Relaxed structures: NbNi3

In NbNi3, every Nb atom was replaced by V or Ta. Each began in the structure of NbNi3, and the atoms and the lattice relaxed within its symmetry.

TaNi3 (I4/mmm), relaxed in LDA (Quantum ESPRESSO):
{"group": "I4/mmm", "cell": {"a": 3.554, "c": 7.325}, "sites": [["Ni", "2b", 0, 0, 0.5], ["Ni", "4d", 0, 0.5, 0.25], ["Ta", "2a", 0, 0, 0]]}

VNi3 (I4/mmm), held on the lattice of NbNi3, spin-polarized, relaxed in PBEsol (VASP):
{"group": "I4/mmm", "cell": {"a": 3.589, "c": 7.389}, "sites": [["Ni", "2b", 0, 0, 0.5], ["Ni", "4d", 0, 0.5, 0.25], ["V", "2a", 0, 0, 0]]}

VNi3 (I4/mmm), held on the lattice of NbNi3, spin-polarized, relaxed in LDA (Quantum ESPRESSO):
{"group": "I4/mmm", "cell": {"a": 3.557, "c": 7.321}, "sites": [["Ni", "2b", 0, 0, 0.5], ["Ni", "4d", 0, 0.5, 0.25], ["V", "2a", 0, 0, 0]]}
